Relaxed structures: YFeNi4

In YFeNi4, a fraction x of the Ni atoms was replaced by Pt. Every composition used one cell of 6 atoms with 4 of these sites, and the atoms and the lattice relaxed.

YFeNi4 (P-6m2), spin-polarized, relaxed in PBEsol (VASP):
{"group": "P-6m2", "cell": {"a": 4.864, "c": 3.882}, "sites": [["Fe", "1a", 0, 0, 0], ["Ni", "1c", "1/3", "2/3", 0], ["Ni", "3k", 0.167, 0.334, 0.5], ["Y", "1e", "2/3", "1/3", 0]]}
